Relaxed structures: Mg2ZnO3

Biaxial strain was applied to Mg2ZnO3 in the (010) plane. Positive strain is tensile. The atoms and the rest of the lattice relaxed, so that the only stress is the imposed one.

Mg2ZnO3 (Immm), -2% biaxial strain in the (010) plane, relaxed in PBE (VASP):
{"group": "Immm", "cell": {"a": 2.968, "b": 4.353, "c": 8.891}, "sites": [["Mg", "4i", 0, 0, 0.1653], ["O", "2b", 0, 0.5, 0.5], ["O", "4j", 0, 0.5, 0.1714], ["Zn", "2c", 0, 0, 0.5]]}

Mg2ZnO3 (Immm), -1% biaxial strain in the (010) plane, relaxed in PBE (VASP):
{"group": "Immm", "cell": {"a": 2.999, "b": 4.312, "c": 8.982}, "sites": [["Mg", "4i", 0, 0, 0.1655], ["O", "2b", 0, 0.5, 0.5], ["O", "4j", 0, 0.5, 0.1715], ["Zn", "2c", 0, 0, 0.5]]}

Mg2ZnO3 (Immm), +1% biaxial strain in the (010) plane, relaxed in PBE (VASP):
{"group": "Immm", "cell": {"a": 3.059, "b": 4.239, "c": 9.164}, "sites": [["Mg", "4i", 0, 0, 0.1659], ["O", "2b", 0, 0.5, 0.5], ["O", "4j", 0, 0.5, 0.1717], ["Zn", "2c", 0, 0, 0.5]]}

Mg2ZnO3 (Immm), +2% biaxial strain in the (010) plane, relaxed in PBE (VASP):
{"group": "Immm", "cell": {"a": 3.089, "b": 4.206, "c": 9.254}, "sites": [["Mg", "4i", 0, 0, 0.1661], ["O", "2b", 0, 0.5, 0.5], ["O", "4j", 0, 0.5, 0.1718], ["Zn", "2c", 0, 0, 0.5]]}

Mg2ZnO3 (Immm), +2% biaxial strain in the (010) plane, other dimensions held, relaxed in PBE (VASP):
{"group": "Immm", "cell": {"a": 3.089, "b": 4.275, "c": 9.254}, "sites": [["Mg", "4i", 0, 0, 0.1659], ["O", "2b", 0, 0.5, 0.5], ["O", "4j", 0, 0.5, 0.1715], ["Zn", "2c", 0, 0, 0.5]]}
